Computed properties of Al4GaB7N12 (P3m1)

This crystal was modelled from AlB2N3 (P3m1; itself made from BN by substitution) by replacing 12.5% of the B by Ga in an ordered pattern.

PBEsol: plane-wave DFT, gave the structure
HSEsol: hybrid DFT, at the PBEsol geometry
PET-OMat-S: machine-learned potential, relaxed for itself

Computing times, on virtual CPUs of a shared Intel Xeon (Granite Rapids) server
Method | k-points | One run
PBEsol | 5×5×4 | 63 s on 1 CPU
HSEsol | 3×3×2 | 88 s on 1 CPU
PET-OMat-S | n/a | under 1 s on 1 CPU
One run is the wall time to compute the 24-atom cell from scratch, at fixed geometry with those k-points, plus any analysis of its bands, orbitals and charges, which differs between methods.

Property | PBEsol | HSEsol | PET-OMat-S
Band gap (eV) | 2.74 | 3.99 | n/a
Formation energy (eV/atom) | −0.963 | n/a | −0.909
Volume per atom (Å³) | 7.81 | n/a | 7.96
Bulk modulus (GPa) | 268 | n/a | 256

In PBEsol the gap is direct in this ordered cell; the valence edge is mainly N p.

At 0 K, PBEsol finds no imaginary vibration at the zone centre. Its PBEsol energy of mixing from AlB2N3 and AlGa2N3 in the P3m1 structure is +58 meV/atom.

data_Al4GaB7N12
_symmetry_space_group_name_H-M 'P3m1'
_symmetry_Int_Tables_number 156
_cell_length_a 5.612
_cell_length_b 5.612
_cell_length_c 6.873
_cell_angle_alpha 90
_cell_angle_beta 90
_cell_angle_gamma 120
loop_
_atom_site_label
_atom_site_fract_x
_atom_site_fract_y
_atom_site_fract_z
Ga1 0 0 0.0109
B1 0.505 0.0101 0.0176
B2 0.1663 0.3327 0.3331
B3 0.6667 0.3333 0.3218
N1 0.3699 0.185 0.9326
N2 0.3333 0.6667 0.9442
N3 0.169 0.338 0.5559
N4 0.6667 0.3333 0.5406
N5 0 0 0.278
N6 0.5011 0.0023 0.246
Al1 0.3396 0.1698 0.6587
Al2 0.3333 0.6667 0.6725